Monoclinic Mg3HgZn2S6 from first principles

This crystal was built from Mg3HgZn2S6 (Cm; itself made from ZnS by substitution) by rearranging the Mg and Hg atoms into a pattern of space group Cm.

How was it computed?
We optimised the atoms and lattice with plane-wave PBEsol in VASP, keeping the symmetry. We then ran G0W0@r2SCAN (VASP) on the result. For comparison we relaxed it with the machine-learned potential PET-OMAD-S.

Computing times, on virtual CPUs of a shared Intel Xeon server
Method | k-points | One run
PBEsol (VASP) | 7×4×3 | 4.5 min on 1 CPU
r2SCAN (VASP) | 7×4×3 | 9 min on 2 CPUs
TASK (VASP) | 7×4×3 | 8.8 min on 2 CPUs
PBEsol0 (VASP) | 4×2×2 | 1.9 min on 12 CPUs
HSE06 (VASP) | 4×2×2 | 2.4 min on 12 CPUs
G0W0@r2SCAN (VASP) | 3×3×1 | 8.5 min on 16 CPUs
evGW@r2SCAN (VASP) | 3×3×1 | 14 min on 16 CPUs
PET-OMAD-S | n/a | under 1 s on 1 CPU
One run is the wall time to compute the 12-atom cell from scratch, at fixed geometry with those k-points, plus any analysis of its bands, orbitals and charges, which differs between methods. Semilocal runs correct the energies, forces and stresses of HSE06 (VASP) for a coarse k-mesh, and a single run's time leaves them out.

The G0W0@r2SCAN gap is rough, as its basis and k-mesh aren't fully converged. Spin-orbit coupling is left out of the properties listed below, though the crystal holds Hg. The formation energy's elemental references include the S8 molecule.

Where are the atoms?
The crystal is monoclinic (Cm). Its primitive cell in extended XYZ format, in Å:
12
Lattice="0 -3.9469 0 7.2918 1.9735 0.0065 -2.5101 0 9.108" pbc="T T T"
Mg 3.765 -1.973 7.137
Mg 5.584 -1.973 3.554
Mg 3.856 0 0.485
Hg 2.11 0 4.046
S -1.36 0 5.976
S 1.855 -1.973 5.614
S 4.351 0 2.875
S 0.353 0 2.219
S 0.063 -1.973 8.939
S 3.559 0 8.535
Zn -0.244 -1.973 6.629
Zn 0.523 -1.973 0.952

What is known of its stability?
At 0 K, PET-OMAD-S finds no imaginary vibration in a supercell of 24 atoms.

What does the calculation predict?
Method | Band gap (eV) | Formation energy (eV/atom) | Volume per atom (Å³) | Bulk modulus (GPa)
PBEsol | 1.76 | −0.995 | 21.85 | n/a
G0W0@r2SCAN | 3.26 | n/a | n/a | n/a
PET-OMAD-S | n/a | −1.007 | 21.82 | 62

In PBEsol the gap is direct; the valence edge is mainly S p; the conduction edge is mainly S s and Hg s. evGW@r2SCAN tends to overestimate gaps. The self-consistent evGW@r2SCAN in the program VASP gives a band gap of 3.66 eV.